Relaxed structures: WIrRh

Films of WIrRh with (010) faces were cut to different thicknesses. Each has the bulk's composition, and bare surfaces. Indices refer to the conventional cell of the ordered crystal (P21/m). The in-plane lattice was held at the bulk's, and all atoms relaxed.

WIrRh (P21/m), relaxed in PBEsol:
{"group": "P2_1/m", "cell": {"a": 4.758, "b": 4.34, "c": 4.771, "beta": 119.55}, "sites": [["Ir", "2e", 0.1684, 0.25, 0.5037], ["Rh", "2e", 0.493, 0.75, 0.8354], ["W", "2e", 0.173, 0.75, 0.1771]]}

The (010) surface of WIrRh (P21/m), 4.3 Å film, relaxed in r2SCAN:
6
Lattice="4.7929 0.0052 0 -2.3526 4.1534 0 0 0 15.1698" pbc="T T F"
Rh 2.845 2.135 6.547
W 0.417 0.704 6.593
Ir 0.484 3.484 6.571
Ir 1.957 0.675 8.598
Rh -0.404 2.023 8.622
W 2.023 3.455 8.577

The (010) surface of WIrRh (P21/m), 4.3 Å film, relaxed in PBEsol:
6
Lattice="4.7714 0 0 -2.3465 4.1393 0 0 0 15.1698" pbc="T T F"
W 0.414 0.707 6.587
Rh 2.826 2.121 6.553
Ir 0.477 3.471 6.574
Ir 1.948 0.668 8.596
Rh -0.401 2.019 8.617
W 2.011 3.433 8.583

The (010) surface of WIrRh (P21/m), 6.5 Å film, relaxed in r2SCAN:
9
Lattice="4.7929 0.0052 0 -2.3526 4.1534 0 0 0 17.3397" pbc="T T F"
Rh 2.836 2.075 6.536
W 0.429 0.708 6.597
Ir 0.448 3.46 6.567
Ir 1.983 0.703 8.67
Rh -0.393 2.047 8.67
W 2.013 3.469 8.67
W 0.429 0.708 10.742
Rh 2.836 2.075 10.804
Ir 0.448 3.46 10.773

The (010) surface of WIrRh (P21/m), 6.5 Å film, relaxed in PBEsol:
9
Lattice="4.7714 0 0 -2.3465 4.1393 0 0 0 17.3397" pbc="T T F"
Rh 2.82 2.065 6.543
W 0.426 0.711 6.592
Ir 0.444 3.446 6.574
Ir 1.97 0.694 8.67
Rh -0.393 2.034 8.67
W 2.001 3.444 8.67
W 0.426 0.711 10.748
Rh 2.82 2.065 10.797
Ir 0.444 3.446 10.766

The (010) surface of WIrRh (P21/m), 8.7 Å film, relaxed in r2SCAN:
12
Lattice="4.7929 0.0052 0 -2.3526 4.1534 0 0 0 19.5095" pbc="T T F"
Rh 2.828 2.111 6.514
Ir 0.458 3.481 6.547
W 0.417 0.709 6.59
Ir 2 0.71 8.639
Rh -0.4 2.092 8.648
W 2 3.462 8.648
W 0.44 0.697 10.862
Rh 2.84 2.067 10.861
Ir 0.44 3.449 10.871
W 2.024 3.45 12.92
Ir 1.982 0.678 12.963
Rh -0.388 2.048 12.996

The (010) surface of WIrRh (P21/m), 8.7 Å film, relaxed in PBEsol:
12
Lattice="4.7714 0 0 -2.3465 4.1393 0 0 0 19.5095" pbc="T T F"
Rh 2.812 2.098 6.527
W 0.415 0.712 6.588
Ir 0.455 3.467 6.558
Ir 1.99 0.702 8.647
Rh -0.398 2.08 8.654
W 1.991 3.439 8.656
W 0.434 0.7 10.854
Rh 2.823 2.059 10.855
Ir 0.435 3.437 10.863
W 2.01 3.428 12.921
Ir 1.97 0.672 12.952
Rh -0.387 2.042 12.983

The (010) surface of WIrRh (P21/m), 10.8 Å film, relaxed in r2SCAN:
15
Lattice="4.7929 0.0052 0 -2.3526 4.1534 0 0 0 21.6793" pbc="T T F"
Rh 2.846 2.095 6.517
W 0.418 0.696 6.581
Ir 0.465 3.472 6.553
Ir 1.995 0.704 8.632
Rh -0.404 2.067 8.638
W 2.005 3.449 8.663
W 0.45 0.726 10.84
Rh 2.844 2.041 10.84
Ir 0.405 3.451 10.84
Ir 1.995 0.704 13.047
Rh -0.404 2.067 13.041
W 2.005 3.449 13.016
W 0.418 0.696 15.099
Ir 0.465 3.472 15.126
Rh 2.846 2.095 15.163

The (010) surface of WIrRh (P21/m), 10.8 Å film, relaxed in PBEsol:
15
Lattice="4.7714 0 0 -2.3465 4.1393 0 0 0 21.6793" pbc="T T F"
Rh 2.827 2.086 6.534
W 0.417 0.702 6.581
Ir 0.461 3.46 6.566
Ir 1.983 0.693 8.643
Rh -0.4 2.054 8.648
W 1.994 3.426 8.67
W 0.442 0.723 10.84
Rh 2.827 2.033 10.84
Ir 0.402 3.437 10.84
Ir 1.983 0.693 13.037
Rh -0.4 2.054 13.032
W 1.994 3.426 13.009
W 0.417 0.702 15.099
Rh 2.827 2.086 15.146
Ir 0.461 3.46 15.113
